Relaxed structures: Mo

A uniaxial stress strained pure Mo along [110]. Positive strain is tensile. The atoms and the rest of the lattice relaxed, so that the only stress is the imposed one.

Mo (Im-3m), -1% uniaxial strain along [110], relaxed in r2SCAN (our DFT code):
{"group": "Fmmm", "cell": {"a": 3.155, "b": 4.41, "c": 4.474}, "sites": [["Mo", "4a", 0, 0, 0]]}

Mo (Im-3m), -1% uniaxial strain along [110], relaxed in PBEsol (our DFT code):
{"group": "Fmmm", "cell": {"a": 3.135, "b": 4.381, "c": 4.444}, "sites": [["Mo", "4a", 0, 0, 0]]}

Mo (Im-3m), -1% uniaxial strain along [110], relaxed in LDA (VASP):
{"group": "Fmmm", "cell": {"a": 3.121, "b": 4.361, "c": 4.426}, "sites": [["Mo", "4a", 0, 0, 0]]}

Mo (Im-3m), -0.5% uniaxial strain along [110], relaxed in r2SCAN (our DFT code):
{"group": "Fmmm", "cell": {"a": 3.152, "b": 4.432, "c": 4.464}, "sites": [["Mo", "4a", 0, 0, 0]]}

Mo (Im-3m), -0.5% uniaxial strain along [110], relaxed in PBEsol (our DFT code):
{"group": "Fmmm", "cell": {"a": 3.132, "b": 4.403, "c": 4.434}, "sites": [["Mo", "4a", 0, 0, 0]]}

Mo (Im-3m), -0.5% uniaxial strain along [110], relaxed in LDA (VASP):
{"group": "Fmmm", "cell": {"a": 3.118, "b": 4.383, "c": 4.416}, "sites": [["Mo", "4a", 0, 0, 0]]}

Mo (Im-3m), +0.5% uniaxial strain along [110], relaxed in r2SCAN (our DFT code):
{"group": "Fmmm", "cell": {"a": 3.147, "b": 4.445, "c": 4.477}, "sites": [["Mo", "4a", 0, 0, 0]]}

Mo (Im-3m), +0.5% uniaxial strain along [110], relaxed in PBEsol (our DFT code):
{"group": "Fmmm", "cell": {"a": 3.126, "b": 4.416, "c": 4.447}, "sites": [["Mo", "4a", 0, 0, 0]]}

Mo (Im-3m), +0.5% uniaxial strain along [110], relaxed in LDA (VASP):
{"group": "Fmmm", "cell": {"a": 3.113, "b": 4.395, "c": 4.427}, "sites": [["Mo", "4a", 0, 0, 0]]}

Mo (Im-3m), +1% uniaxial strain along [110], relaxed in r2SCAN (our DFT code):
{"group": "Fmmm", "cell": {"a": 3.145, "b": 4.436, "c": 4.499}, "sites": [["Mo", "4a", 0, 0, 0]]}

Mo (Im-3m), +1% uniaxial strain along [110], relaxed in PBEsol (our DFT code):
{"group": "Fmmm", "cell": {"a": 3.124, "b": 4.406, "c": 4.469}, "sites": [["Mo", "4a", 0, 0, 0]]}

Mo (Im-3m), +1% uniaxial strain along [110], relaxed in LDA (VASP):
{"group": "Fmmm", "cell": {"a": 3.11, "b": 4.385, "c": 4.449}, "sites": [["Mo", "4a", 0, 0, 0]]}

Mo (Im-3m), +1% uniaxial strain along [110], other dimensions held, relaxed in r2SCAN (our DFT code):
{"group": "Fmmm", "cell": {"a": 3.15, "b": 4.454, "c": 4.499}, "sites": [["Mo", "4a", 0, 0, 0]]}

Mo (Im-3m), +1% uniaxial strain along [110], other dimensions held, relaxed in PBEsol (our DFT code):
{"group": "Fmmm", "cell": {"a": 3.129, "b": 4.425, "c": 4.469}, "sites": [["Mo", "4a", 0, 0, 0]]}

Mo (Im-3m), +1% uniaxial strain along [110], other dimensions held, relaxed in LDA (VASP):
{"group": "Fmmm", "cell": {"a": 3.115, "b": 4.405, "c": 4.449}, "sites": [["Mo", "4a", 0, 0, 0]]}
